Relaxed structures: V3Cr5

In V3Cr5, every V atom was replaced by Mo or Ta. Each began in the structure of V3Cr5, and the atoms and the lattice relaxed within its symmetry.

V3Cr5 (P4/mmm), relaxed in BEEF-vdW (VASP):
{"group": "P4/mmm", "cell": {"a": 2.893, "c": 11.633}, "sites": [["Cr", "1b", 0, 0, 0.5], ["Cr", "2g", 0, 0, 0.2457], ["Cr", "2h", 0.5, 0.5, 0.1276], ["V", "1a", 0, 0, 0], ["V", "2h", 0.5, 0.5, 0.3753]]}

Mo3Cr5 (P4/mmm), relaxed in BEEF-vdW (VASP):
{"group": "P4/mmm", "cell": {"a": 2.983, "c": 11.927}, "sites": [["Cr", "1b", 0, 0, 0.5], ["Cr", "2g", 0, 0, 0.2446], ["Cr", "2h", 0.5, 0.5, 0.1276], ["Mo", "1a", 0, 0, 0], ["Mo", "2h", 0.5, 0.5, 0.3723]]}

Ta3Cr5 (P4/mmm), relaxed in PBEsol (VASP):
{"group": "P4/mmm", "cell": {"a": 2.994, "c": 12.13}, "sites": [["Cr", "1b", 0, 0, 0.5], ["Cr", "2g", 0, 0, 0.2397], ["Cr", "2h", 0.5, 0.5, 0.1312], ["Ta", "1a", 0, 0, 0], ["Ta", "2h", 0.5, 0.5, 0.3731]]}

Ta3Cr5 (P4/mmm), relaxed in BEEF-vdW (VASP):
{"group": "P4/mmm", "cell": {"a": 3.031, "c": 12.288}, "sites": [["Cr", "1b", 0, 0, 0.5], ["Cr", "2g", 0, 0, 0.2396], ["Cr", "2h", 0.5, 0.5, 0.1314], ["Ta", "1a", 0, 0, 0], ["Ta", "2h", 0.5, 0.5, 0.3733]]}

Ta3Cr5 (P4/mmm), held on the lattice of V3Cr5, relaxed in r2SCAN (VASP):
{"group": "P4/mmm", "cell": {"a": 2.868, "c": 11.564}, "sites": [["Cr", "1b", 0, 0, 0.5], ["Cr", "2g", 0, 0, 0.2394], ["Cr", "2h", 0.5, 0.5, 0.1316], ["Ta", "1a", 0, 0, 0], ["Ta", "2h", 0.5, 0.5, 0.3729]]}

Ta3Cr5 (P4/mmm), held on the lattice of V3Cr5, relaxed in PBEsol (VASP):
{"group": "P4/mmm", "cell": {"a": 2.856, "c": 11.483}, "sites": [["Cr", "1b", 0, 0, 0.5], ["Cr", "2g", 0, 0, 0.2402], ["Cr", "2h", 0.5, 0.5, 0.1307], ["Ta", "1a", 0, 0, 0], ["Ta", "2h", 0.5, 0.5, 0.3726]]}

Ta3Cr5 (P4/mmm), held on the lattice of V3Cr5, relaxed in BEEF-vdW (VASP):
{"group": "P4/mmm", "cell": {"a": 2.893, "c": 11.633}, "sites": [["Cr", "1b", 0, 0, 0.5], ["Cr", "2g", 0, 0, 0.2399], ["Cr", "2h", 0.5, 0.5, 0.1311], ["Ta", "1a", 0, 0, 0], ["Ta", "2h", 0.5, 0.5, 0.3728]]}
